Relaxed structures: Na3H2I

The outermost plane of Na on both faces of a (100) film of Na3H2I was replaced by K, Rb or Ag. The film has 24 atoms in its cell. They relaxed, at the in-plane lattice that an earlier step gave it.

A (100) film of Na3H2I, about 9 Å thick (on the ordered crystal's own axes), relaxed in PBEsol:
24
Lattice="11.9256 0 0 0 4.6922 0 0 0 19.4241" pbc="T T F"
I 0 2.346 6.423
Na 2.847 0 6.464
Na 9.079 0 6.464
H 3.756 2.346 6.468
H 8.17 2.346 6.468
Na 5.963 2.346 6.691
Na 0 0 8.575
H 2.274 0 8.644
H 9.652 0 8.644
Na 2.752 2.346 8.632
Na 9.173 2.346 8.632
I 5.963 0 8.665
Na 3.211 0 10.792
Na 8.715 0 10.792
I 0 2.346 10.759
H 3.689 2.346 10.78
Na 5.963 2.346 10.849
H 8.237 2.346 10.78
Na 0 0 12.733
H 2.207 0 12.956
I 5.963 0 13.001
H 9.719 0 12.956
Na 3.116 2.346 12.96
Na 8.809 2.346 12.96

A (100) film of Na3H2I, about 9 Å thick (on the ordered crystal's own axes), with K for the outermost Na, relaxed in PBEsol:
24
Lattice="11.9256 0 0 0 4.6922 0 0 0 19.5763" pbc="T T F"
K 2.678 0 6.078
K 9.248 0 6.078
I 0 2.346 6.303
H 3.842 2.346 6.432
H 8.083 2.346 6.432
Na 5.963 2.346 6.781
Na 0 0 8.677
H 2.239 0 8.719
H 9.687 0 8.719
Na 2.931 2.346 8.673
Na 8.994 2.346 8.673
I 5.963 0 8.762
I 0 2.346 10.814
Na 3.031 0 10.903
Na 8.894 0 10.903
H 3.724 2.346 10.858
Na 5.963 2.346 10.899
H 8.202 2.346 10.858
Na 0 0 12.795
H 2.121 0 13.144
H 9.805 0 13.144
I 5.963 0 13.274
K 3.285 2.346 13.499
K 8.64 2.346 13.499

A (100) film of Na3H2I, about 9 Å thick (on the ordered crystal's own axes), with Rb for the outermost Na, relaxed in PBEsol:
24
Lattice="11.9256 0 0 0 4.6922 0 0 0 19.5763" pbc="T T F"
Rb 2.71 0 5.882
Rb 9.216 0 5.882
I 0 2.346 6.214
H 3.899 2.346 6.465
H 8.027 2.346 6.465
Na 5.963 2.346 6.901
Na 0 0 8.612
H 2.239 0 8.692
H 9.686 0 8.692
Na 2.935 2.346 8.676
Na 8.991 2.346 8.676
I 5.963 0 8.849
I 0 2.346 10.728
Na 3.028 0 10.901
Na 8.897 0 10.901
H 3.724 2.346 10.885
H 8.202 2.346 10.885
Na 5.963 2.346 10.964
Na 0 0 12.675
H 2.064 0 13.111
H 9.861 0 13.111
I 5.963 0 13.363
Rb 3.253 2.346 13.695
Rb 8.673 2.346 13.695

A (100) film of Na3H2I, about 9 Å thick (on the ordered crystal's own axes), with Ag for the outermost Na, relaxed in PBEsol:
24
Lattice="11.9256 0 0 0 4.6922 0 0 0 19.5763" pbc="T T F"
I 0 2.346 6.381
Na 5.963 2.346 6.745
H 3.801 2.346 6.899
H 8.125 2.346 6.899
Ag 3.53 0 7.384
Ag 8.396 0 7.384
Na 0 0 8.114
Na 2.339 2.346 8.604
Na 9.587 2.346 8.604
H 2.293 0 8.653
H 9.633 0 8.653
I 5.963 0 8.905
I 0 2.346 10.671
H 3.67 2.346 10.923
H 8.255 2.346 10.923
Na 3.624 0 10.972
Na 8.302 0 10.972
Na 5.963 2.346 11.462
Ag 2.433 2.346 12.192
Ag 9.492 2.346 12.192
H 2.162 0 12.677
H 9.764 0 12.677
Na 0 0 12.832
I 5.963 0 13.195
